Relaxed structures: Hf5TiC2N4

The amount of Zr in Hf5TiC2N4 was varied, by putting it in place of one Hf atom (site 2 of 3) in cells of 24 and 12 atoms. In each cell the atoms and the lattice relaxed.

Hf5TiC2N4 (C2/m), relaxed in PBEsol (VASP):
{"group": "C2/m", "cell": {"a": 16.432, "b": 3.171, "c": 5.513, "beta": 109.25}, "sites": [["C", "4i", 0.0812, 0, 0.9195], ["Hf", "2c", 0, 0, 0.5], ["Hf", "4i", 0.1636, 0, 0.3297], ["Hf", "4i", 0.1643, 0.5, 0.8362], ["N", "4i", 0.0832, 0.5, 0.4162], ["N", "4i", 0.2493, 0.5, 0.2513], ["Ti", "2b", 0, 0.5, 0]]}

Zr substituting for Hf (site 2 of 3) in Hf5TiC2N4 (C2/m), 10% Zr, relaxed in r2SCAN (VASP):
24
Lattice="-0.0005 -6.388 0.0001 1.8692 -3.1938 -5.2277 6.4376 -1.5966 5.1906" pbc="T T T"
Ti 1.869 -7.985 -5.227
C 2.776 -9.58 -3.951
C 2.772 -6.389 -3.949
Hf 3.677 -7.985 -2.671
Hf 3.677 -4.789 -2.672
N 1.866 -7.982 -1.317
N 4.626 -6.388 -1.308
N 1.862 -4.794 -1.317
N 4.602 -3.193 -1.29
Hf 5.593 -7.986 -0.013
Hf 2.713 -6.387 -0.022
Ti 8.296 -6.386 -0.036
Hf 5.593 -4.79 -0.014
Hf 2.712 -3.194 -0.024
N 6.475 -6.387 1.26
N 3.666 -4.771 1.254
N 6.444 -3.194 1.278
N 3.667 -1.617 1.254
Hf 7.37 -7.983 2.577
Zr 4.632 -6.388 2.632
Hf 7.371 -4.792 2.575
Hf 4.633 -3.194 2.634
C 5.545 -4.776 3.932
C 5.545 -1.612 3.933

Zr substituting for Hf (site 2 of 3) in Hf5TiC2N4 (C2/m), 10% Zr, relaxed in PBEsol (VASP):
24
Lattice="-0.0005 -6.3516 0.0004 1.8561 -3.1754 -5.1945 6.4033 -1.5877 5.1616" pbc="T T T"
Ti 1.856 -7.94 -5.193
C 2.75 -9.526 -3.935
C 2.747 -6.352 -3.933
Hf 3.658 -7.94 -2.647
Hf 3.658 -4.762 -2.647
N 1.842 -7.937 -1.304
N 4.6 -6.351 -1.301
N 1.839 -4.766 -1.304
N 4.58 -3.175 -1.286
Hf 5.553 -7.94 -0.008
Hf 2.706 -6.351 -0.023
Ti 8.253 -6.35 -0.031
Hf 5.553 -4.763 -0.008
Hf 2.703 -3.175 -0.025
N 6.419 -9.527 1.269
N 6.446 -6.351 1.254
N 3.648 -4.746 1.254
N 3.648 -1.606 1.254
Hf 7.33 -7.938 2.565
Zr 4.604 -6.352 2.613
Hf 7.331 -4.764 2.563
Hf 4.604 -3.176 2.614
C 5.521 -4.752 3.917
C 5.521 -1.6 3.918

Zr substituting for Hf (site 2 of 3) in Hf5TiC2N4 (C2/m), 20% Zr, relaxed in r2SCAN (VASP):
12
Lattice="0 3.1962 0 -1.8719 0 5.2392 6.4442 1.5981 5.2012" pbc="T T T"
C 0.908 3.196 1.286
Hf 1.813 1.598 2.561
N -0.006 1.598 3.915
N 2.737 3.196 3.947
Hf 3.727 1.598 5.225
Hf 0.845 3.196 5.216
Ti 6.434 3.196 5.202
N 1.784 1.598 6.477
N 4.611 3.196 6.502
Hf 5.506 1.598 7.82
Zr 2.765 3.196 7.876
C 3.691 1.598 9.196

Zr substituting for Hf (site 2 of 3) in Hf5TiC2N4 (C2/m), 20% Zr, relaxed in PBEsol (VASP):
12
Lattice="0 3.1774 0 -1.8579 0 5.2055 6.4078 1.5887 5.172" pbc="T T T"
C 0.895 3.177 1.267
Hf 1.806 1.589 2.552
N -0.017 1.589 3.895
N 2.726 3.177 3.918
Hf 3.698 1.589 5.198
Hf 0.849 3.177 5.181
Ti 6.401 3.177 5.175
N 1.781 1.589 6.446
N 4.593 3.177 6.462
Hf 5.478 1.589 7.774
Zr 2.749 3.177 7.822
C 3.677 1.589 9.144
